Relaxed structures: SrCaPt3Zn

A uniaxial stress strained SrCaPt3Zn along [1-100]. Positive strain is tensile. The atoms and the rest of the lattice relaxed, so that the only stress is the imposed one.

SrCaPt3Zn (R3m), relaxed in BEEF-vdW (VASP):
{"group": "R3m", "cell": {"a": 5.717, "c": 12.774}, "sites": [["Ca", "3a", 0, 0, 0.3724], ["Pt", "9b", 0.1672, 0.3343, 0.8342], ["Sr", "3a", 0, 0, 0.6241], ["Zn", "3a", 0, 0, 0.0008]]}

SrCaPt3Zn (R3m), relaxed in r2SCAN+SOC (our DFT code):
{"group": "R3m", "cell": {"a": 5.605, "c": 12.594}, "sites": [["Ca", "3a", 0, 0, 0.3738], ["Pt", "9b", 0.1672, 0.3343, 0.8339], ["Sr", "3a", 0, 0, 0.6238], ["Zn", "3a", 0, 0, 0.0006]]}

SrCaPt3Zn (R3m), relaxed in LDA (SIESTA):
{"group": "R3m", "cell": {"a": 5.521, "c": 12.398}, "sites": [["Ca", "3a", 0, 0, 0.3742], ["Pt", "9b", 0.167, 0.334, 0.8339], ["Sr", "3a", 0, 0, 0.6233], ["Zn", "3a", 0, 0, 0.0007]]}

SrCaPt3Zn (R3m), -1.5% uniaxial strain along [1-100], relaxed in r2SCAN (our DFT code):
{"group": "Cm", "cell": {"a": 8.981, "b": 5.65, "c": 5.29, "beta": 121.95}, "sites": [["Ca", "2a", 0.1266, 0.5, 0.3745], ["Pt", "2a", 0.4987, 0.5, 0.4999], ["Pt", "4b", 0.2498, 0.2506, 0.0009], ["Sr", "2a", 0.376, 0, 0.6237], ["Zn", "2a", 0.4991, 0.5, 0.0001]]}

SrCaPt3Zn (R3m), -1.5% uniaxial strain along [1-100], relaxed in PBEsol (our DFT code):
{"group": "Cm", "cell": {"a": 8.947, "b": 5.592, "c": 5.262, "beta": 122.28}, "sites": [["Ca", "2a", 0.126, 0.5, 0.375], ["Pt", "2a", 0.4989, 0.5, 0.4998], ["Pt", "4b", 0.2498, 0.2505, 0.0007], ["Sr", "2a", 0.3762, 0, 0.6236], ["Zn", "2a", 0.4993, 0.5, 0.0001]]}

SrCaPt3Zn (R3m), -1.5% uniaxial strain along [1-100], relaxed in BEEF-vdW (VASP):
{"group": "Cm", "cell": {"a": 9.136, "b": 5.742, "c": 5.379, "beta": 121.97}, "sites": [["Ca", "2a", 0.1274, 0.5, 0.3739], ["Pt", "2a", 0.4984, 0.5, 0.5], ["Pt", "4b", 0.2496, 0.2507, 0.0011], ["Sr", "2a", 0.3758, 0, 0.6237], ["Zn", "2a", 0.4991, 0.5, 0.0002]]}

SrCaPt3Zn (R3m), -1.5% uniaxial strain along [1-100], relaxed in r2SCAN+SOC (our DFT code):
{"group": "Cm", "cell": {"a": 9.004, "b": 5.63, "c": 5.294, "beta": 122.23}, "sites": [["Ca", "2a", 0.126, 0.5, 0.375], ["Pt", "2a", 0.4988, 0.5, 0.4997], ["Pt", "4b", 0.2499, 0.2506, 0.0009], ["Sr", "2a", 0.3762, 0, 0.6235], ["Zn", "2a", 0.4992, 0.5, 0]]}

SrCaPt3Zn (R3m), -1.5% uniaxial strain along [1-100], relaxed in HSE06 (our DFT code):
{"group": "Cm", "cell": {"a": 9.001, "b": 5.666, "c": 5.303, "beta": 121.9}, "sites": [["Ca", "2a", 0.1267, 0.5, 0.3744], ["Pt", "2a", 0.4987, 0.5, 0.4999], ["Pt", "4b", 0.2498, 0.2506, 0.001], ["Sr", "2a", 0.3759, 0, 0.6238], ["Zn", "2a", 0.4992, 0.5, 0.0001]]}

SrCaPt3Zn (R3m), -1.5% uniaxial strain along [1-100], relaxed in LDA (SIESTA):
{"group": "Cm", "cell": {"a": 8.863, "b": 5.544, "c": 5.215, "beta": 122.23}, "sites": [["Ca", "2a", 0.1256, 0.5, 0.3752], ["Pt", "2a", 0.499, 0.5, 0.5], ["Pt", "4b", 0.2498, 0.2504, 0.0007], ["Sr", "2a", 0.3766, 0, 0.6231], ["Zn", "2a", 0.4993, 0.5, 0.0003]]}

SrCaPt3Zn (R3m), -0.75% uniaxial strain along [1-100], relaxed in r2SCAN (our DFT code):
{"group": "Cm", "cell": {"a": 8.98, "b": 5.637, "c": 5.294, "beta": 121.47}, "sites": [["Ca", "2a", 0.1267, 0.5, 0.3738], ["Pt", "2a", 0.4988, 0.5, 0.4999], ["Pt", "4b", 0.2496, 0.2506, 0.0011], ["Sr", "2a", 0.3761, 0, 0.6238], ["Zn", "2a", 0.4992, 0.5, 0.0004]]}

SrCaPt3Zn (R3m), -0.75% uniaxial strain along [1-100], relaxed in PBEsol (our DFT code):
{"group": "Cm", "cell": {"a": 8.945, "b": 5.579, "c": 5.265, "beta": 121.8}, "sites": [["Ca", "2a", 0.126, 0.5, 0.3745], ["Pt", "2a", 0.499, 0.5, 0.4998], ["Pt", "4b", 0.2497, 0.2505, 0.0008], ["Sr", "2a", 0.3762, 0, 0.6237], ["Zn", "2a", 0.4993, 0.5, 0.0003]]}

SrCaPt3Zn (R3m), -0.75% uniaxial strain along [1-100], relaxed in BEEF-vdW (VASP):
{"group": "Cm", "cell": {"a": 9.135, "b": 5.729, "c": 5.383, "beta": 121.5}, "sites": [["Ca", "2a", 0.1275, 0.5, 0.3732], ["Pt", "2a", 0.4985, 0.5, 0.4999], ["Pt", "4b", 0.2495, 0.2507, 0.0013], ["Sr", "2a", 0.3759, 0, 0.6239], ["Zn", "2a", 0.4992, 0.5, 0.0005]]}

SrCaPt3Zn (R3m), -0.75% uniaxial strain along [1-100], relaxed in r2SCAN+SOC (our DFT code):
{"group": "Cm", "cell": {"a": 9.001, "b": 5.617, "c": 5.297, "beta": 121.76}, "sites": [["Ca", "2a", 0.1261, 0.5, 0.3745], ["Pt", "2a", 0.4988, 0.5, 0.4997], ["Pt", "4b", 0.2498, 0.2507, 0.001], ["Sr", "2a", 0.3762, 0, 0.6237], ["Zn", "2a", 0.4993, 0.5, 0.0003]]}

SrCaPt3Zn (R3m), -0.75% uniaxial strain along [1-100], relaxed in HSE06 (our DFT code):
{"group": "Cm", "cell": {"a": 9.001, "b": 5.653, "c": 5.307, "beta": 121.44}, "sites": [["Ca", "2a", 0.1268, 0.5, 0.3737], ["Pt", "2a", 0.4988, 0.5, 0.4998], ["Pt", "4b", 0.2496, 0.2506, 0.001], ["Sr", "2a", 0.3759, 0, 0.6239], ["Zn", "2a", 0.4992, 0.5, 0.0004]]}

SrCaPt3Zn (R3m), -0.75% uniaxial strain along [1-100], relaxed in LDA (SIESTA):
{"group": "Cm", "cell": {"a": 8.861, "b": 5.532, "c": 5.217, "beta": 121.75}, "sites": [["Ca", "2a", 0.1257, 0.5, 0.3747], ["Pt", "2a", 0.499, 0.5, 0.5], ["Pt", "4b", 0.2497, 0.2504, 0.0008], ["Sr", "2a", 0.3767, 0, 0.6231], ["Zn", "2a", 0.4993, 0.5, 0.0005]]}

SrCaPt3Zn (R3m), +0.75% uniaxial strain along [1-100], relaxed in r2SCAN (our DFT code):
{"group": "Cm", "cell": {"a": 8.977, "b": 5.613, "c": 5.301, "beta": 120.53}, "sites": [["Ca", "2a", 0.1269, 0.5, 0.3725], ["Pt", "2a", 0.4989, 0.5, 0.4998], ["Pt", "4b", 0.2494, 0.2507, 0.0013], ["Sr", "2a", 0.3761, 0, 0.6241], ["Zn", "2a", 0.4994, 0.5, 0.001]]}

SrCaPt3Zn (R3m), +0.75% uniaxial strain along [1-100], relaxed in PBEsol (our DFT code):
{"group": "Cm", "cell": {"a": 8.943, "b": 5.556, "c": 5.271, "beta": 120.86}, "sites": [["Ca", "2a", 0.1262, 0.5, 0.3733], ["Pt", "2a", 0.4991, 0.5, 0.4998], ["Pt", "4b", 0.2495, 0.2506, 0.0011], ["Sr", "2a", 0.3762, 0, 0.624], ["Zn", "2a", 0.4995, 0.5, 0.0009]]}

SrCaPt3Zn (R3m), +0.75% uniaxial strain along [1-100], relaxed in BEEF-vdW (VASP):
{"group": "Cm", "cell": {"a": 9.132, "b": 5.707, "c": 5.392, "beta": 120.58}, "sites": [["Ca", "2a", 0.1277, 0.5, 0.3716], ["Pt", "2a", 0.4987, 0.5, 0.4999], ["Pt", "4b", 0.2492, 0.2508, 0.0016], ["Sr", "2a", 0.3759, 0, 0.6244], ["Zn", "2a", 0.4993, 0.5, 0.001]]}

SrCaPt3Zn (R3m), +0.75% uniaxial strain along [1-100], relaxed in r2SCAN+SOC (our DFT code):
{"group": "Cm", "cell": {"a": 8.996, "b": 5.594, "c": 5.305, "beta": 120.82}, "sites": [["Ca", "2a", 0.1262, 0.5, 0.3732], ["Pt", "2a", 0.499, 0.5, 0.4996], ["Pt", "4b", 0.2495, 0.2508, 0.0012], ["Sr", "2a", 0.3762, 0, 0.6239], ["Zn", "2a", 0.4995, 0.5, 0.0009]]}

SrCaPt3Zn (R3m), +0.75% uniaxial strain along [1-100], relaxed in HSE06 (our DFT code):
{"group": "Cm", "cell": {"a": 9.002, "b": 5.63, "c": 5.316, "beta": 120.51}, "sites": [["Ca", "2a", 0.127, 0.5, 0.3724], ["Pt", "2a", 0.4989, 0.5, 0.4998], ["Pt", "4b", 0.2494, 0.2507, 0.0012], ["Sr", "2a", 0.3758, 0, 0.6244], ["Zn", "2a", 0.4994, 0.5, 0.0009]]}

SrCaPt3Zn (R3m), +0.75% uniaxial strain along [1-100], relaxed in LDA (SIESTA):
{"group": "Cm", "cell": {"a": 8.86, "b": 5.508, "c": 5.222, "beta": 120.79}, "sites": [["Ca", "2a", 0.1259, 0.5, 0.3737], ["Pt", "2a", 0.4992, 0.5, 0.5], ["Pt", "4b", 0.2494, 0.2505, 0.001], ["Sr", "2a", 0.3767, 0, 0.6235], ["Zn", "2a", 0.4994, 0.5, 0.0008]]}

SrCaPt3Zn (R3m), +1.5% uniaxial strain along [1-100], relaxed in r2SCAN (our DFT code):
{"group": "Cm", "cell": {"a": 8.976, "b": 5.602, "c": 5.306, "beta": 120.06}, "sites": [["Ca", "2a", 0.127, 0.5, 0.3717], ["Pt", "2a", 0.499, 0.5, 0.4998], ["Pt", "4b", 0.2493, 0.2507, 0.0014], ["Sr", "2a", 0.3761, 0, 0.6243], ["Zn", "2a", 0.4994, 0.5, 0.0013]]}

SrCaPt3Zn (R3m), +1.5% uniaxial strain along [1-100], relaxed in PBEsol (our DFT code):
{"group": "Cm", "cell": {"a": 8.942, "b": 5.546, "c": 5.274, "beta": 120.39}, "sites": [["Ca", "2a", 0.1263, 0.5, 0.3726], ["Pt", "2a", 0.4992, 0.5, 0.4998], ["Pt", "4b", 0.2494, 0.2506, 0.0012], ["Sr", "2a", 0.3762, 0, 0.6241], ["Zn", "2a", 0.4995, 0.5, 0.0011]]}

SrCaPt3Zn (R3m), +1.5% uniaxial strain along [1-100], relaxed in BEEF-vdW (VASP):
{"group": "Cm", "cell": {"a": 9.131, "b": 5.696, "c": 5.397, "beta": 120.11}, "sites": [["Ca", "2a", 0.1278, 0.5, 0.3708], ["Pt", "2a", 0.4987, 0.5, 0.4999], ["Pt", "4b", 0.2491, 0.2508, 0.0017], ["Sr", "2a", 0.376, 0, 0.6247], ["Zn", "2a", 0.4993, 0.5, 0.0012]]}

SrCaPt3Zn (R3m), +1.5% uniaxial strain along [1-100], relaxed in r2SCAN+SOC (our DFT code):
{"group": "Cm", "cell": {"a": 8.993, "b": 5.584, "c": 5.31, "beta": 120.36}, "sites": [["Ca", "2a", 0.1263, 0.5, 0.3724], ["Pt", "2a", 0.499, 0.5, 0.4996], ["Pt", "4b", 0.2494, 0.2508, 0.0013], ["Sr", "2a", 0.3762, 0, 0.6241], ["Zn", "2a", 0.4996, 0.5, 0.0012]]}

SrCaPt3Zn (R3m), +1.5% uniaxial strain along [1-100], relaxed in HSE06 (our DFT code):
{"group": "Cm", "cell": {"a": 9.002, "b": 5.62, "c": 5.321, "beta": 120.05}, "sites": [["Ca", "2a", 0.1271, 0.5, 0.3717], ["Pt", "2a", 0.4989, 0.5, 0.4997], ["Pt", "4b", 0.2493, 0.2507, 0.0014], ["Sr", "2a", 0.3758, 0, 0.6247], ["Zn", "2a", 0.4995, 0.5, 0.0012]]}

SrCaPt3Zn (R3m), +1.5% uniaxial strain along [1-100], relaxed in LDA (SIESTA):
{"group": "Cm", "cell": {"a": 8.859, "b": 5.498, "c": 5.225, "beta": 120.32}, "sites": [["Ca", "2a", 0.1261, 0.5, 0.3732], ["Pt", "2a", 0.4992, 0.5, 0.5], ["Pt", "4b", 0.2493, 0.2505, 0.0011], ["Sr", "2a", 0.3768, 0, 0.6236], ["Zn", "2a", 0.4993, 0.5, 0.001]]}

SrCaPt3Zn (R3m), +1.5% uniaxial strain along [1-100], other dimensions held, relaxed in r2SCAN (our DFT code):
{"group": "Cm", "cell": {"a": 8.998, "b": 5.623, "c": 5.328, "beta": 120.3}, "sites": [["Ca", "2a", 0.1269, 0.5, 0.3715], ["Pt", "2a", 0.4989, 0.5, 0.4999], ["Pt", "4b", 0.2494, 0.2507, 0.0015], ["Sr", "2a", 0.3761, 0, 0.6244], ["Zn", "2a", 0.4994, 0.5, 0.0012]]}

SrCaPt3Zn (R3m), +1.5% uniaxial strain along [1-100], other dimensions held, relaxed in PBEsol (our DFT code):
{"group": "Cm", "cell": {"a": 8.961, "b": 5.568, "c": 5.297, "beta": 120.63}, "sites": [["Ca", "2a", 0.1262, 0.5, 0.3723], ["Pt", "2a", 0.4991, 0.5, 0.4999], ["Pt", "4b", 0.2495, 0.2506, 0.0013], ["Sr", "2a", 0.3762, 0, 0.6242], ["Zn", "2a", 0.4995, 0.5, 0.001]]}

SrCaPt3Zn (R3m), +1.5% uniaxial strain along [1-100], other dimensions held, relaxed in BEEF-vdW (VASP):
{"group": "Cm", "cell": {"a": 9.153, "b": 5.717, "c": 5.419, "beta": 120.34}, "sites": [["Ca", "2a", 0.1277, 0.5, 0.3706], ["Pt", "2a", 0.4987, 0.5, 0.4999], ["Pt", "4b", 0.2492, 0.2508, 0.0019], ["Sr", "2a", 0.3759, 0, 0.6247], ["Zn", "2a", 0.4993, 0.5, 0.0011]]}

SrCaPt3Zn (R3m), +1.5% uniaxial strain along [1-100], other dimensions held, relaxed in r2SCAN+SOC (our DFT code):
{"group": "Cm", "cell": {"a": 9.015, "b": 5.606, "c": 5.33, "beta": 120.58}, "sites": [["Ca", "2a", 0.1263, 0.5, 0.3722], ["Pt", "2a", 0.4989, 0.5, 0.4996], ["Pt", "4b", 0.2495, 0.2508, 0.0014], ["Sr", "2a", 0.3762, 0, 0.6242], ["Zn", "2a", 0.4995, 0.5, 0.001]]}

SrCaPt3Zn (R3m), +1.5% uniaxial strain along [1-100], other dimensions held, relaxed in HSE06 (our DFT code):
{"group": "Cm", "cell": {"a": 9.02, "b": 5.641, "c": 5.342, "beta": 120.28}, "sites": [["Ca", "2a", 0.127, 0.5, 0.3714], ["Pt", "2a", 0.4989, 0.5, 0.4998], ["Pt", "4b", 0.2494, 0.2507, 0.0015], ["Sr", "2a", 0.3758, 0, 0.6247], ["Zn", "2a", 0.4994, 0.5, 0.0011]]}

SrCaPt3Zn (R3m), +1.5% uniaxial strain along [1-100], other dimensions held, relaxed in LDA (SIESTA):
{"group": "Cm", "cell": {"a": 8.875, "b": 5.521, "c": 5.248, "beta": 120.56}, "sites": [["Ca", "2a", 0.1259, 0.5, 0.3729], ["Pt", "2a", 0.4991, 0.5, 0.5], ["Pt", "4b", 0.2494, 0.2505, 0.0012], ["Sr", "2a", 0.3767, 0, 0.6237], ["Zn", "2a", 0.4994, 0.5, 0.0009]]}
